Computed properties of Cu4NiAg (Amm2)

This crystal was modelled from Co4NiAg (Amm2; itself made from Co by substitution) by replacing Co by Cu.

We optimised the atoms and lattice with plane-wave PBEsol in VASP, keeping the symmetry. For comparison we relaxed it with the machine-learned potential PET-OMat-S.

Computing times, on virtual CPUs of a shared Intel Xeon server
Method | k-points | One run
PBEsol (VASP) | 10×10×10 | not given
rMS-RPBEl (VASP) | 10×10×10 | not given
r2SCAN (GPAW) | 10×10×10 | 6.3 min on 8 CPUs
PET-OMat-S | n/a | under 1 s on 1 CPU
PBEsol+DMFT (w2dynamics) | 10×10×10 | not given
One run is the wall time to compute the 6-atom cell from scratch, at fixed geometry with those k-points, plus any analysis of its bands, orbitals and charges, which differs between methods. DMFT's k-points and times are for primitive cells, which can have fewer atoms, and one run covers its bands and all the iterations of its loop.

The properties listed below are for a state with no moment on Ni. The density of states is a broadened average over interpolated bands, and can be 20% or more from the value at the Fermi level itself.

Property | Method and value
Formation energy (eV/atom) | PBEsol gives 0.072, PET-OMat-S gives 0.072
Volume per atom (Å³) | PBEsol gives 12.07, PET-OMat-S gives 12.59
Bulk modulus (GPa) | PET-OMat-S gives 141
Density of states within 0.4 eV of E_F (states/eV per atom) | PBEsol gives 0.45

It has no band gap in PBEsol, and the states at the Fermi level are mainly Ni d and Cu d. Dynamical mean-field theory (PBEsol+DMFT in w2dynamics; U = 8.5 eV and J = 0.93 eV on Ni d) describes the paramagnet at 600 K. Such results depend on U and J. The paramagnet is a Fermi liquid. It has a mass enhancement of 1.3 and no large unscreened d moment.

At 0 K, PET-OMat-S finds no imaginary vibration in a supercell of 48 atoms. In PBEsol it is unstable against its elements.

data_Cu4NiAg
_symmetry_space_group_name_H-M 'Amm2'
_symmetry_Int_Tables_number 38
_cell_length_a 3.653
_cell_length_b 3.66
_cell_length_c 10.835
_cell_angle_alpha 90
_cell_angle_beta 90
_cell_angle_gamma 90
loop_
_atom_site_label
_atom_site_fract_x
_atom_site_fract_y
_atom_site_fract_z
Cu1 0 0 0.995
Cu2 0.5 0 0.8399
Cu3 0.5 0 0.1645
Cu4 0 0 0.3401
Ni1 0.5 0 0.4939
Ag1 0 0 0.6665